Relaxed structures: TaWIrCo5

In TaWIrCo5, every Co atom was replaced by Ni, Rh or Pt. Each began in the structure of TaWIrCo5, and the atoms and the lattice relaxed within its symmetry.

TaWIrCo5 (Amm2), relaxed in PBEsol (our DFT code):
{"group": "Amm2", "cell": {"a": 4.131, "b": 5.195, "c": 8.907}, "sites": [["Co", "2a", 0, 0, 0.8413], ["Co", "4d", 0, 0.2429, 0.0769], ["Co", "4e", 0.5, 0.2421, 0.9179], ["Ir", "2b", 0.5, 0, 0.161], ["Ta", "2b", 0.5, 0, 0.667], ["W", "2a", 0, 0, 0.3411]]}

TaWIrCo5 (Amm2), relaxed in SG4 (VASP):
{"group": "Amm2", "cell": {"a": 4.133, "b": 5.199, "c": 8.907}, "sites": [["Co", "2a", 0, 0, 0.8415], ["Co", "4d", 0, 0.2425, 0.077], ["Co", "4e", 0.5, 0.242, 0.9178], ["Ir", "2b", 0.5, 0, 0.1608], ["Ta", "2b", 0.5, 0, 0.667], ["W", "2a", 0, 0, 0.3411]]}

TaWIrCo5 (Amm2), relaxed in r2SCAN+rVV10 (our DFT code):
{"group": "Amm2", "cell": {"a": 4.133, "b": 5.192, "c": 8.912}, "sites": [["Co", "2a", 0, 0, 0.8416], ["Co", "4d", 0, 0.2427, 0.0765], ["Co", "4e", 0.5, 0.2421, 0.9179], ["Ir", "2b", 0.5, 0, 0.1612], ["Ta", "2b", 0.5, 0, 0.6671], ["W", "2a", 0, 0, 0.3413]]}

TaWIrCo5 (Amm2), relaxed in HSE06 (our DFT code):
{"group": "Amm2", "cell": {"a": 4.115, "b": 5.189, "c": 8.933}, "sites": [["Co", "2a", 0, 0, 0.8443], ["Co", "4d", 0, 0.239, 0.0741], ["Co", "4e", 0.5, 0.2442, 0.9175], ["Ir", "2b", 0.5, 0, 0.1636], ["Ta", "2b", 0.5, 0, 0.6671], ["W", "2a", 0, 0, 0.3418]]}

TaWIrNi5 (Amm2), relaxed in PBEsol (our DFT code):
{"group": "Amm2", "cell": {"a": 4.247, "b": 5.175, "c": 8.918}, "sites": [["Ir", "2b", 0.5, 0, 0.1662], ["Ni", "2a", 0, 0, 0.838], ["Ni", "4d", 0, 0.2473, 0.5757], ["Ni", "4e", 0.5, 0.2478, 0.9196], ["Ta", "2b", 0.5, 0, 0.6713], ["W", "2a", 0, 0, 0.334]]}

TaWIrNi5 (Amm2), relaxed in SG4 (VASP):
{"group": "Amm2", "cell": {"a": 4.249, "b": 5.18, "c": 8.927}, "sites": [["Ir", "2b", 0.5, 0, 0.166], ["Ni", "2a", 0, 0, 0.8381], ["Ni", "4d", 0, 0.2476, 0.5757], ["Ni", "4e", 0.5, 0.2476, 0.9197], ["Ta", "2b", 0.5, 0, 0.6713], ["W", "2a", 0, 0, 0.3337]]}

TaWIrNi5 (Amm2), relaxed in r2SCAN+rVV10 (our DFT code):
{"group": "Amm2", "cell": {"a": 4.249, "b": 5.17, "c": 8.922}, "sites": [["Ir", "2b", 0.5, 0, 0.1662], ["Ni", "2a", 0, 0, 0.838], ["Ni", "4d", 0, 0.2471, 0.5751], ["Ni", "4e", 0.5, 0.2476, 0.92], ["Ta", "2b", 0.5, 0, 0.6717], ["W", "2a", 0, 0, 0.3339]]}

TaWIrRh5 (Amm2), relaxed in PBEsol (our DFT code):
{"group": "Amm2", "cell": {"a": 4.364, "b": 5.462, "c": 9.467}, "sites": [["Ir", "2b", 0.5, 0, 0.1662], ["Rh", "2a", 0, 0, 0.8357], ["Rh", "4d", 0, 0.2463, 0.0815], ["Rh", "4e", 0.5, 0.2497, 0.9172], ["Ta", "2b", 0.5, 0, 0.6677], ["W", "2a", 0, 0, 0.333]]}

TaWIrRh5 (Amm2), relaxed in SG4 (VASP):
{"group": "Amm2", "cell": {"a": 4.366, "b": 5.462, "c": 9.467}, "sites": [["Ir", "2b", 0.5, 0, 0.1661], ["Rh", "2a", 0, 0, 0.8358], ["Rh", "4d", 0, 0.2461, 0.0814], ["Rh", "4e", 0.5, 0.2495, 0.9173], ["Ta", "2b", 0.5, 0, 0.6676], ["W", "2a", 0, 0, 0.333]]}

TaWIrRh5 (Amm2), relaxed in r2SCAN+rVV10 (our DFT code):
{"group": "Amm2", "cell": {"a": 4.369, "b": 5.47, "c": 9.483}, "sites": [["Ir", "2b", 0.5, 0, 0.1664], ["Rh", "2a", 0, 0, 0.8356], ["Rh", "4d", 0, 0.2464, 0.0814], ["Rh", "4e", 0.5, 0.2499, 0.9173], ["Ta", "2b", 0.5, 0, 0.6677], ["W", "2a", 0, 0, 0.3329]]}

TaWIrPt5 (Amm2), relaxed in PBEsol (our DFT code):
{"group": "Amm2", "cell": {"a": 4.554, "b": 5.511, "c": 9.624}, "sites": [["Ir", "2b", 0.5, 0, 0.1738], ["Pt", "2a", 0, 0, 0.8298], ["Pt", "4d", 0, 0.2499, 0.5819], ["Pt", "4e", 0.5, 0.2435, 0.4172], ["Ta", "2b", 0.5, 0, 0.6694], ["W", "2a", 0, 0, 0.3288]]}

TaWIrPt5 (Amm2), relaxed in SG4 (VASP):
{"group": "Amm2", "cell": {"a": 4.551, "b": 5.51, "c": 9.619}, "sites": [["Ir", "2b", 0.5, 0, 0.1734], ["Pt", "2a", 0, 0, 0.8301], ["Pt", "4d", 0, 0.2499, 0.0818], ["Pt", "4e", 0.5, 0.2437, 0.4172], ["Ta", "2b", 0.5, 0, 0.6694], ["W", "2a", 0, 0, 0.329]]}

TaWIrPt5 (Amm2), relaxed in r2SCAN+rVV10 (our DFT code):
{"group": "Amm2", "cell": {"a": 4.565, "b": 5.513, "c": 9.635}, "sites": [["Ir", "2b", 0.5, 0, 0.1742], ["Pt", "2a", 0, 0, 0.8295], ["Pt", "4d", 0, 0.2497, 0.5816], ["Pt", "4e", 0.5, 0.2435, 0.4175], ["Ta", "2b", 0.5, 0, 0.6699], ["W", "2a", 0, 0, 0.3281]]}

TaWIrPt5 (Amm2), relaxed in HSE06 (our DFT code):
{"group": "Amm2", "cell": {"a": 4.571, "b": 5.51, "c": 9.631}, "sites": [["Ir", "2b", 0.5, 0, 0.1748], ["Pt", "2a", 0, 0, 0.8294], ["Pt", "4d", 0, 0.2497, 0.5816], ["Pt", "4e", 0.5, 0.2431, 0.4176], ["Ta", "2b", 0.5, 0, 0.6706], ["W", "2a", 0, 0, 0.3268]]}

TaWIrPt5 (Amm2), held on the lattice of TaWIrCo5, relaxed in r2SCAN (our DFT code):
{"group": "Amm2", "cell": {"a": 4.144, "b": 5.207, "c": 8.939}, "sites": [["Ir", "2b", 0.5, 0, 0.1699], ["Pt", "2a", 0, 0, 0.832], ["Pt", "4d", 0, 0.2499, 0.0826], ["Pt", "4e", 0.5, 0.2457, 0.4167], ["Ta", "2b", 0.5, 0, 0.668], ["W", "2a", 0, 0, 0.3314]]}

TaWIrPt5 (Amm2), held on the lattice of TaWIrCo5, relaxed in PBEsol (our DFT code):
{"group": "Amm2", "cell": {"a": 4.131, "b": 5.195, "c": 8.906}, "sites": [["Ir", "2b", 0.5, 0, 0.1694], ["Pt", "2a", 0, 0, 0.8323], ["Pt", "4d", 0, 0.2498, 0.0828], ["Pt", "4e", 0.5, 0.2458, 0.4166], ["Ta", "2b", 0.5, 0, 0.6678], ["W", "2a", 0, 0, 0.3317]]}

TaWIrPt5 (Amm2), held on the lattice of TaWIrCo5, relaxed in SG4 (VASP):
{"group": "Amm2", "cell": {"a": 4.133, "b": 5.199, "c": 8.907}, "sites": [["Ir", "2b", 0.5, 0, 0.1691], ["Pt", "2a", 0, 0, 0.8325], ["Pt", "4d", 0, 0.2497, 0.0828], ["Pt", "4e", 0.5, 0.246, 0.4166], ["Ta", "2b", 0.5, 0, 0.6677], ["W", "2a", 0, 0, 0.3319]]}

TaWIrPt5 (Amm2), held on the lattice of TaWIrCo5, relaxed in r2SCAN+rVV10 (our DFT code):
{"group": "Amm2", "cell": {"a": 4.133, "b": 5.193, "c": 8.911}, "sites": [["Ir", "2b", 0.5, 0, 0.1697], ["Pt", "2a", 0, 0, 0.8321], ["Pt", "4d", 0, 0.2499, 0.0827], ["Pt", "4e", 0.5, 0.2458, 0.4167], ["Ta", "2b", 0.5, 0, 0.668], ["W", "2a", 0, 0, 0.3315]]}
